Relaxed structures: MgAl2O4

One point defect at a time was put into MgAl2O4: O vacancy; Mg vacancy; Al vacancy. The perfect cell has 28 atoms. Its lattice was held, and the atoms relaxed.

A neutral O vacancy in MgAl2O4 (Fd-3m), 28-atom cell, relaxed in PBE (VASP):
27
Lattice="-4.0829 0 4.0829 -4.0829 0 -4.0829 0 -8.1658 0" pbc="T T T"
O -4.982 -7.254 -3.157
O -3.164 -0.902 -3.164
Al -3.055 -7.14 -3.055
Al -5.096 -1.032 -3.061
O -2.949 -5.203 -2.949
Mg -2.042 -2.05 -2.042
O -2.93 -7.013 -1.119
O -5.211 -1.135 -1.128
Al -1.007 -7.137 -1.007
Al -3.062 -5.087 -1.025
Al -5.111 -3.068 -1.028
Al -7.144 -1.032 -1.013
O -7.24 -7.254 -0.899
O -4.989 -4.995 -0.907
O -3.176 -3.163 -0.905
O -0.909 -0.903 -0.909
Mg -0.107 -4.187 -0.107
Mg -4.079 -8.161 0.004
O -3.17 -4.984 0.913
O -4.988 -3.163 0.907
Al -5.108 -5.087 1.02
Al -3.059 -3.057 1.024
O -1.126 -2.963 1.12
O -2.947 -1.126 1.136
O -5.201 -7.013 1.153
Mg -2.043 -6.117 2.04
O -2.963 -2.963 2.957

A neutral Mg vacancy in MgAl2O4 (Fd-3m), 28-atom cell, spin-polarized, relaxed in PBE (VASP):
{"group": "P-4m2", "cell": {"a": 5.774, "c": 8.166}, "sites": [["Al", "4j", 0, 0.2426, 0.1244], ["Al", "4k", 0.2489, 0.5, 0.3766], ["Mg", "1d", 0, 0, 0.5], ["Mg", "2g", 0, 0.5, 0.7553], ["O", "4j", 0, 0.2207, 0.8878], ["O", "4j", 0, 0.2757, 0.3644], ["O", "4k", 0.2028, 0.5, 0.1419], ["O", "4k", 0.278, 0.5, 0.6134]]}

A neutral Al vacancy in MgAl2O4 (Fd-3m), 28-atom cell, spin-polarized, relaxed in PBE (VASP):
{"group": "P2/m", "cell": {"a": 5.774, "b": 5.774, "c": 8.166, "beta": 90.0}, "sites": [["Al", "1a", 0, 0, 0], ["Al", "1d", 0.5, 0, 0], ["Al", "1h", 0.5, 0.5, 0.5], ["Al", "4o", 0.2579, 0.2501, 0.2498], ["Mg", "2m", 0.2477, 0, 0.6293], ["Mg", "2n", 0.2451, 0.5, 0.8759], ["O", "2m", 0.0328, 0, 0.2381], ["O", "2m", 0.4795, 0, 0.2294], ["O", "2n", 0.0489, 0.5, 0.2419], ["O", "2n", 0.4822, 0.5, 0.2601], ["O", "4o", 0.2486, 0.2214, 0.0117], ["O", "4o", 0.2852, 0.2601, 0.4797]]}
